Relaxed structures: Zn6S4SeTe

In Zn6S4SeTe, one Te atom in 4 was replaced by Sb or Bi. All runs used one cell of 48 atoms, in which the atoms and the lattice relaxed.

Zn6S4SeTe (P3m1), relaxed in PBEsol (VASP):
{"group": "P3m1", "cell": {"a": 3.907, "c": 19.192}, "sites": [["S", "1a", 0, 0, 0.2004], ["S", "1a", 0, 0, 0.5533], ["S", "1b", "1/3", "2/3", 0.8698], ["S", "1c", "2/3", "1/3", 0.7116], ["Se", "1c", "2/3", "1/3", 0.0365], ["Te", "1b", "1/3", "2/3", 0.3797], ["Zn", "1a", 0, 0, 0.3201], ["Zn", "1a", 0, 0, 0.6746], ["Zn", "1b", "1/3", "2/3", 0.5163], ["Zn", "1b", "1/3", "2/3", 0.9909], ["Zn", "1c", "2/3", "1/3", 0.1639], ["Zn", "1c", "2/3", "1/3", 0.8328]]}

Sb substituting for Te in Zn6S4SeTe (P3m1), 1 in 4, spin-polarized, relaxed in PBEsol (VASP):
{"group": "P3m1", "cell": {"a": 7.772, "c": 19.306}, "sites": [["S", "1a", 0, 0, 0.1298], ["S", "1b", "1/3", "2/3", 0.4465], ["S", "1b", "1/3", "2/3", 0.7984], ["S", "1c", "2/3", "1/3", 0.2869], ["S", "3d", 0.0004, 0.5002, 0.1299], ["S", "3d", 0.1668, 0.3336, 0.2879], ["S", "3d", 0.3339, 0.167, 0.445], ["S", "3d", 0.3345, 0.1673, 0.8009], ["Sb", "1a", 0, 0, 0.6173], ["Se", "1c", "2/3", "1/3", 0.9644], ["Se", "3d", 0.1669, 0.3337, 0.9634], ["Te", "3d", 0.5019, 0.0037, 0.6199], ["Zn", "1a", 0, 0, 0.0094], ["Zn", "1a", 0, 0, 0.4844], ["Zn", "1b", "1/3", "2/3", 0.3256], ["Zn", "1b", "1/3", "2/3", 0.6789], ["Zn", "1c", "2/3", "1/3", 0.1668], ["Zn", "1c", "2/3", "1/3", 0.8381], ["Zn", "3d", 0.0005, 0.5002, 0.0099], ["Zn", "3d", 0.1667, 0.3333, 0.1674], ["Zn", "3d", 0.1671, 0.3341, 0.837], ["Zn", "3d", 0.3247, 0.1623, 0.6824], ["Zn", "3d", 0.3342, 0.1671, 0.3248], ["Zn", "3d", 0.5008, 0.0016, 0.4826]]}

Bi substituting for Te in Zn6S4SeTe (P3m1), 1 in 4, spin-polarized, relaxed in PBEsol (VASP):
{"group": "P3m1", "cell": {"a": 7.776, "c": 19.377}, "sites": [["Bi", "1a", 0, 0, 0.6154], ["S", "1a", 0, 0, 0.1299], ["S", "1b", "1/3", "2/3", 0.4462], ["S", "1b", "1/3", "2/3", 0.7985], ["S", "1c", "2/3", "1/3", 0.2859], ["S", "3d", 0.0008, 0.5004, 0.13], ["S", "3d", 0.1668, 0.3337, 0.2876], ["S", "3d", 0.3352, 0.1676, 0.8022], ["S", "3d", 0.3356, 0.1678, 0.4439], ["Se", "1c", "2/3", "1/3", 0.9657], ["Se", "3d", 0.1668, 0.3337, 0.9637], ["Te", "3d", 0.5015, 0.0029, 0.6197], ["Zn", "1a", 0, 0, 0.0099], ["Zn", "1a", 0, 0, 0.4789], ["Zn", "1b", "1/3", "2/3", 0.3253], ["Zn", "1b", "1/3", "2/3", 0.6795], ["Zn", "1c", "2/3", "1/3", 0.1661], ["Zn", "1c", "2/3", "1/3", 0.8402], ["Zn", "3d", 0.0012, 0.5006, 0.0104], ["Zn", "3d", 0.1667, 0.3333, 0.1674], ["Zn", "3d", 0.1674, 0.3348, 0.8377], ["Zn", "3d", 0.3316, 0.1658, 0.6844], ["Zn", "3d", 0.335, 0.1675, 0.3237], ["Zn", "3d", 0.5006, 0.0012, 0.482]]}
